Relaxed structures: Ga3AlSb4

Shear strain was applied to Ga3AlSb4 between [1-100] and [11-20]. The strain is the decrease of the right angle between them, in hundredths of a radian. Only the atoms relaxed in the strained cells.

Ga3AlSb4 (P3m1), relaxed in PBE+D3(BJ) (VASP):
{"group": "P3m1", "cell": {"a": 4.327, "c": 14.249}, "sites": [["Al", "1a", 0, 0, 0.2501], ["Ga", "1a", 0, 0, 0.7497], ["Ga", "1c", "2/3", "1/3", 0.5001], ["Ga", "1c", "2/3", "1/3", 0.9992], ["Sb", "1a", 0, 0, 0.0625], ["Sb", "1a", 0, 0, 0.5629], ["Sb", "1c", "2/3", "1/3", 0.3131], ["Sb", "1c", "2/3", "1/3", 0.8125]]}

Ga3AlSb4 (P3m1), relaxed in PBEsol (SIESTA):
{"group": "P3m1", "cell": {"a": 4.346, "c": 14.281}, "sites": [["Al", "1a", 0, 0, 0.2503], ["Ga", "1a", 0, 0, 0.7499], ["Ga", "1c", "2/3", "1/3", 0.5003], ["Ga", "1c", "2/3", "1/3", 0.9992], ["Sb", "1a", 0, 0, 0.0621], ["Sb", "1a", 0, 0, 0.5629], ["Sb", "1c", "2/3", "1/3", 0.3133], ["Sb", "1c", "2/3", "1/3", 0.8122]]}

Ga3AlSb4 (P3m1), +0.75% shear strain between [1-100] and [11-20], relaxed in r2SCAN (VASP):
8
Lattice="3.7613 2.181 0 -3.7451 2.1528 0 0 0 14.2779" pbc="T T T"
Sb 0 0.006 0.885
Al 0.016 4.332 3.571
Sb 1.259 2.163 4.479
Ga 1.259 2.172 7.145
Sb 0 0.006 8.04
Ga 0 0.001 10.705
Sb 1.259 2.167 11.598
Ga 1.259 2.172 14.261

Ga3AlSb4 (P3m1), +0.75% shear strain between [1-100] and [11-20], relaxed in PBE (GPAW):
8
Lattice="3.8037 2.2055 0 -3.7872 2.1771 0 0 0 14.4159" pbc="T T T"
Sb 0 0.003 0.904
Al 0 0.003 3.606
Sb 1.273 2.191 4.509
Ga 1.273 2.193 7.207
Sb 0 0.005 8.112
Ga 0 0.005 10.808
Sb 1.273 2.193 11.715
Ga 1.274 2.192 14.41

Ga3AlSb4 (P3m1), +0.75% shear strain between [1-100] and [11-20], relaxed in PBE+D3(BJ) (VASP):
8
Lattice="3.7549 2.1773 0 -3.7387 2.1492 0 0 0 14.2489" pbc="T T T"
Sb 0 0.007 0.891
Al 0.016 4.325 3.564
Sb 1.257 2.16 4.462
Ga 1.257 2.168 7.126
Sb 0 0.007 8.021
Ga 0 0 10.683
Sb 1.257 2.162 11.577
Ga 1.257 2.169 14.238

Ga3AlSb4 (P3m1), +0.75% shear strain between [1-100] and [11-20], relaxed in PBEsol (SIESTA):
8
Lattice="3.7718 2.1871 0 -3.7555 2.1588 0 0 0 14.2806" pbc="T T T"
Sb 0 0.006 0.887
Al -3.755 2.158 3.574
Sb 1.263 2.171 4.474
Ga 1.263 2.177 7.145
Sb 0 0.006 8.038
Ga 0 0.001 10.708
Sb 1.262 2.172 11.599
Ga 1.263 2.178 14.269

Ga3AlSb4 (P3m1), +1.5% shear strain between [1-100] and [11-20], relaxed in r2SCAN (VASP):
8
Lattice="3.7694 2.195 0 -3.7369 2.1388 0 0 0 14.2779" pbc="T T T"
Sb -0.001 0.014 0.885
Al 0.033 4.33 3.571
Sb 1.268 2.16 4.479
Ga 1.268 2.176 7.145
Sb 0 0.012 8.04
Ga 0 0.002 10.705
Sb 1.267 2.166 11.598
Ga 1.267 2.179 14.261

Ga3AlSb4 (P3m1), +1.5% shear strain between [1-100] and [11-20], relaxed in PBE (GPAW):
8
Lattice="3.8119 2.2198 0 -3.779 2.1628 0 0 0 14.4159" pbc="T T T"
Sb 0 0.01 0.904
Al 0 0.002 3.606
Sb 1.282 2.189 4.509
Ga 1.281 2.197 7.206
Sb 0 0.011 8.112
Ga 0 0.005 10.807
Sb 1.281 2.192 11.715
Ga 1.282 2.197 14.41

Ga3AlSb4 (P3m1), +1.5% shear strain between [1-100] and [11-20], relaxed in PBE+D3(BJ) (VASP):
8
Lattice="3.763 2.1913 0 -3.7306 2.1351 0 0 0 14.2489" pbc="T T T"
Sb 0 0.013 0.891
Al 0.032 4.325 3.564
Sb 1.265 2.157 4.462
Ga 1.266 2.173 7.126
Sb 0 0.013 8.021
Ga 0 0.001 10.683
Sb 1.265 2.161 11.577
Ga 1.266 2.174 14.238

Ga3AlSb4 (P3m1), +1.5% shear strain between [1-100] and [11-20], relaxed in PBEsol (SIESTA):
8
Lattice="3.78 2.2012 0 -3.7474 2.1447 0 0 0 14.2806" pbc="T T T"
Sb 0 0.012 0.887
Al 3.78 2.201 3.574
Sb 1.271 2.169 4.474
Ga 1.271 2.182 7.145
Sb 0 0.012 8.038
Ga -0.001 0.001 10.708
Sb 1.27 2.172 11.599
Ga 1.271 2.182 14.269

Ga3AlSb4 (P3m1), +2.25% shear strain between [1-100] and [11-20], relaxed in r2SCAN (VASP):
8
Lattice="3.7776 2.2091 0 -3.7288 2.1247 0 0 0 14.2779" pbc="T T T"
Sb -0.001 0.021 0.886
Al 0.05 4.329 3.571
Sb 1.277 2.157 4.479
Ga 1.276 2.181 7.145
Sb 0 0.017 8.04
Ga -0.001 0.002 10.705
Sb 1.275 2.166 11.598
Ga 1.274 2.185 14.261

Ga3AlSb4 (P3m1), +2.25% shear strain between [1-100] and [11-20], relaxed in PBE (GPAW):
8
Lattice="3.8201 2.234 0 -3.7708 2.1486 0 0 0 14.4159" pbc="T T T"
Sb 0 0.016 0.904
Al 0 0.001 3.606
Sb 1.29 2.187 4.509
Ga 1.289 2.203 7.206
Sb -0.001 0.017 8.112
Ga 0 0.005 10.807
Sb 1.29 2.19 11.715
Ga 1.29 2.203 14.41

Ga3AlSb4 (P3m1), +2.25% shear strain between [1-100] and [11-20], relaxed in PBE+D3(BJ) (VASP):
8
Lattice="3.7712 2.2054 0 -3.7225 2.1211 0 0 0 14.2489" pbc="T T T"
Sb 0.001 0.02 0.891
Al 0.048 4.324 3.564
Sb 1.272 2.155 4.462
Ga 1.274 2.178 7.126
Sb 0.001 0.019 8.021
Ga -0.001 0.001 10.683
Sb 1.272 2.16 11.577
Ga 1.274 2.178 14.238

Ga3AlSb4 (P3m1), +2.25% shear strain between [1-100] and [11-20], relaxed in PBEsol (SIESTA):
8
Lattice="3.7881 2.2153 0 -3.7392 2.1306 0 0 0 14.2806" pbc="T T T"
Sb 0.001 0.018 0.887
Al -0.001 0 3.574
Sb 1.278 2.167 4.474
Ga 1.28 2.186 7.145
Sb 0 0.018 8.038
Ga -0.001 0.003 10.708
Sb 1.278 2.171 11.6
Ga 1.28 2.186 14.269
